Relaxed structures: MgCr2O4

A uniaxial stress strained MgCr2O4 along [111]. Positive strain is tensile. The atoms and the rest of the lattice relaxed, so that the only stress is the imposed one.

MgCr2O4 (Fd-3m), spin-polarized, not the ground state, relaxed in SCAN (VASP):
{"group": "Fd-3m", "origin": 2, "cell": {"a": 8.345}, "sites": [["Cr", "16c", 0, 0, 0], ["Mg", "8b", 0.125, 0.125, 0.625], ["O", "32e", 0.0111, 0.0111, 0.2389]]}

MgCr2O4 (Fd-3m), -0.8% uniaxial strain along [111], spin-polarized, not the ground state, relaxed in PBEsol (VASP):
{"group": "R-3m", "cell": {"a": 5.903, "c": 14.312}, "sites": [["Cr", "3a", 0, 0, 0], ["Cr", "9d", 0, 0.5, 0.5], ["Mg", "6c", 0, 0, 0.3756], ["O", "6c", 0, 0, 0.2382], ["O", "18h", 0.0316, 0.5158, 0.754]]}

MgCr2O4 (Fd-3m), -1.6% uniaxial strain along [111], spin-polarized, not the ground state, relaxed in PBEsol (VASP):
{"group": "R-3m", "cell": {"a": 5.917, "c": 14.196}, "sites": [["Cr", "3b", 0, 0, 0.5], ["Cr", "9e", 0, 0.5, 0], ["Mg", "6c", 0, 0, 0.1238], ["O", "6c", 0, 0, 0.2617], ["O", "18h", 0.0315, 0.5157, 0.254]]}

MgCr2O4 (Fd-3m), -2.4% uniaxial strain along [111], spin-polarized, not the ground state, relaxed in PBEsol (VASP):
{"group": "R-3m", "cell": {"a": 5.931, "c": 14.081}, "sites": [["Cr", "3a", 0, 0, 0], ["Cr", "9d", 0, 0.5, 0.5], ["Mg", "6c", 0, 0, 0.3769], ["O", "6c", 0, 0, 0.2383], ["O", "18h", 0.0313, 0.5156, 0.754]]}

MgCr2O4 (Fd-3m), -2.4% uniaxial strain along [111], spin-polarized, not the ground state, relaxed in SCAN (VASP):
{"group": "R-3m", "cell": {"a": 5.939, "c": 14.107}, "sites": [["Cr", "3a", 0, 0, 0], ["Cr", "9d", 0, 0.5, 0.5], ["Mg", "6c", 0, 0, 0.377], ["O", "6c", 0, 0, 0.2394], ["O", "18h", 0.0293, 0.5146, 0.7538]]}

MgCr2O4 (Fd-3m), -2.4% uniaxial strain along [111], other dimensions held, spin-polarized, not the ground state, relaxed in PBEsol (VASP):
{"group": "R-3m", "cell": {"a": 5.89, "c": 14.081}, "sites": [["Cr", "3a", 0, 0, 0], ["Cr", "9d", 0, 0.5, 0.5], ["Mg", "6c", 0, 0, 0.3765], ["O", "6c", 0, 0, 0.2385], ["O", "18h", 0.0306, 0.5153, 0.7539]]}
